Tetragonal Na2AlGaSe4 from first principles

This crystal was built from NaAlSe2 (I-42d) by replacing 50% of the Al by Ga in an ordered pattern.

r2SCAN: meta-GGA DFT (our DFT code), gave the structure
HSE06: hybrid DFT (VASP), at the r2SCAN geometry
PBEsol: plane-wave DFT (our DFT code), relaxed for itself
PET-OMAD-S: machine-learned potential, relaxed for itself

Computing times, on virtual CPUs of a shared Intel Xeon server
Method | k-points | One run
r2SCAN (our DFT code) | 6×6×6 | 3.1 min on 2 CPUs
PBEsol (our DFT code) | 6×6×6 | 3 min on 1 CPU
MS2 (GPAW) | 6×6×6 | not given
r2SCAN-L (VASP) | 6×6×6 | not given
HSE06 (VASP) | 3×3×3 | not given
DD-r2SCANH (our DFT code) | 3×3×3 | 4.8 min on 1 CPU
PET-OMAD-S | n/a | under 1 s on 1 CPU
One run is the wall time to compute the 8-atom cell from scratch, at fixed geometry with those k-points, plus any analysis of its bands, orbitals and charges, which differs between methods. One run of DD-r2SCANH (our DFT code) leaves out the run for its permittivity.

data_Na2AlGaSe4
_symmetry_space_group_name_H-M 'I-4'
_symmetry_Int_Tables_number 82
_cell_length_a 6.621
_cell_length_b 6.621
_cell_length_c 9.584
_cell_angle_alpha 90
_cell_angle_beta 90
_cell_angle_gamma 90
loop_
_atom_site_label
_atom_site_fract_x
_atom_site_fract_y
_atom_site_fract_z
Na1 0 0.5 0.25
Na2 0 0 0
Ga1 0.5 0 0.25
Al1 0 0 0.5
Se1 0.2499 0.19 0.3772

Na has 4 Se at 2.89 to 2.90 Å; Al has 4 Se at 2.39 Å; Ga has 4 Se at 2.41 Å.

Property | Method and value
Band gap (eV) | r2SCAN gives 2.85, HSE06 gives 3.25, PBEsol gives 2.13
Formation energy (eV/atom) | r2SCAN gives −1.123, PBEsol gives −0.916, PET-OMAD-S gives −0.909
Volume per atom (Å³) | r2SCAN gives 26.26, PBEsol gives 25.89, PET-OMAD-S gives 25.93
Mean static permittivity | r2SCAN gives 8.1, PBEsol gives 9.0
Bulk modulus (GPa) | PET-OMAD-S gives 29
Harmonic-mean electron mass (m_e) | r2SCAN gives 0.253
Harmonic-mean hole mass (m_e) | r2SCAN gives 0.60

In r2SCAN the gap is direct; the valence edge is mainly Se p.

At 0 K, r2SCAN finds no imaginary vibration at the zone centre, though PBEsol finds almost no stiffness against one strain.